ZnIn2SiO6 (P-6m2)

ZnIn2SiO6 was derived from ZnIn2SnO6 (P-6m2; itself made from ScGaO3 by substitution) by replacing Sn by Si.

Method
PBE: plane-wave DFT, gave the structure
MACE-MPA-0: machine-learned potential, relaxed for itself
r2SCAN: meta-GGA DFT, relaxed for itself

Computing times, on virtual CPUs of a shared Intel Xeon (Granite Rapids) server
Method | k-points | One run
PBE | 11×11×3 | 55 s on 1 CPU
r2SCAN | 11×11×3 | 35 s on 1 CPU
MACE-MPA-0 | n/a | under 1 s on 1 CPU
One run is the wall time to compute the 10-atom cell from scratch, at fixed geometry with those k-points, plus any analysis of its bands, orbitals and charges, which differs between methods.

A machine-learned potential finds that this structure, once disturbed, distorts and gains at least 143 meV per atom.

Properties
Property | PBE | MACE-MPA-0 | r2SCAN
Formation energy (eV/atom) | −1.626 | −1.817 | −1.879
Volume per atom (Å³) | 12.11 | 12.21 | 11.55
Bulk modulus (GPa) | 109 | 85 | n/a
Shear modulus (GPa) | 18 | 31 | n/a
Highest TO phonon at Γ (cm⁻¹) | 953 | 983 | n/a

It has no band gap in PBE.

Stability
At 0 K, PBE finds no imaginary vibration at the zone centre, though MACE-MPA-0 finds it unstable, with imaginary vibration in a supercell of 40 atoms (down to 197i cm⁻¹).

Structure
The crystal is hexagonal, P-6m2 (No. 187), with a = 3.362 Å, c = 12.367 Å. Its sites are O 2i (2/3, 1/3, 0.3081), 1b (0, 0, 1/2), 1a (0, 0, 0), 2h (1/3, 2/3, 0.1346); Zn 1f (2/3, 1/3, 1/2); In 2g (0, 0, 0.2456); Si 1c (1/3, 2/3, 0). Zn has 5 O at 1.94 to 2.37 Å; In has 6 O at 2.09 to 2.38 Å; Si has 5 O at 1.66 to 1.94 Å.